Computed properties of Sc4CSe2S (Cmmm)

This crystal was modelled from Sc4CSe3 (Cmmm) by replacing 33.3% of the Se by S in an ordered pattern.

The geometry is from r2SCAN (500 eV cutoff) under symmetry constraints. Values from the hybrid HSE06 and PBEsol follow a separate relaxation.

Computing times, on virtual CPUs of a shared AMD EPYC server
Method | k-points | One run
r2SCAN | 6×6×10 | 62 s on 1 CPU
PBEsol | 6×6×10 | 42 s on 1 CPU
r2SCAN (second run) | 6×6×10 | 62 s on 1 CPU
HSE06 | 5×5×8 | 49 s on 4 CPUs
HISS | 5×5×8 | 47 s on 4 CPUs
One run is the wall time to compute the 8-atom cell from scratch, at fixed geometry with those k-points, plus any analysis of its bands, orbitals and charges, which differs between methods.

The formation energy's elemental references include diamond-cubic C and the S8 molecule. HSE06 tends to make a metal's bands too wide and its moments too large, so a GGA is often nearer to measurement. The density of states is a broadened average over interpolated bands, and can be 20% or more from the value at the Fermi level itself.

The crystal is orthorhombic (Cmmm). Its primitive cell in POSCAR format:
Sc4CSe2S
1.0
3.732 -5.283 0
3.732 5.283 0
0 0 3.645
C Sc S Se
1 4 1 2
Direct
0.5 0.5 0.5
0.2856 0.2856 0
0.7144 0.7144 0
0.7179 0.2821 0.5
0.2821 0.7179 0.5
0 0 0.5
0 0.5 0
0.5 0 0

Property | Method and value
Formation energy (eV/atom) | r2SCAN gives −1.672, HSE06 gives −1.603, PBEsol gives −1.507
Volume per atom (Å³) | r2SCAN gives 17.97, HSE06 gives 17.83, PBEsol gives 17.36
Bulk modulus (GPa) | r2SCAN gives 101, HSE06 gives 102, PBEsol gives 104
Density of states within 0.4 eV of E_F (states/eV per atom) | r2SCAN gives 0.35, HSE06 gives 0.27, PBEsol gives 0.35
Shear modulus (GPa) | r2SCAN gives 68, HSE06 gives 68, PBEsol gives 68
Debye temperature from elasticity (K) | r2SCAN gives 493, HSE06 gives 494, PBEsol gives 491

It has no band gap in r2SCAN, and the states at the Fermi level are mainly Sc d. It has none in HSE06 or HISS either.

At 0 K, PBEsol finds no imaginary vibration at the zone centre. Its r2SCAN energy of mixing from Sc4CSe3 and Sc4CS3 in the Cmmm structure is +60 meV/atom.